Relaxed structures: In4Se3S

In In4Se3S, every In atom was replaced by Al or Ga. Each began in the structure of In4Se3S, and the atoms and the lattice relaxed within its symmetry.

Al4Se3S (P3m1), relaxed in r2SCAN+D3(BJ) (VASP):
{"group": "P3m1", "cell": {"a": 3.693, "c": 16.292}, "sites": [["Al", "1b", "1/3", "2/3", 0.6685], ["Al", "1b", "1/3", "2/3", 0.8264], ["Al", "1c", "2/3", "1/3", 0.1764], ["Al", "1c", "2/3", "1/3", 0.3344], ["S", "1b", "1/3", "2/3", 0.3943], ["Se", "1b", "1/3", "2/3", 0.1051], ["Se", "1c", "2/3", "1/3", 0.5972], ["Se", "1c", "2/3", "1/3", 0.8977]]}
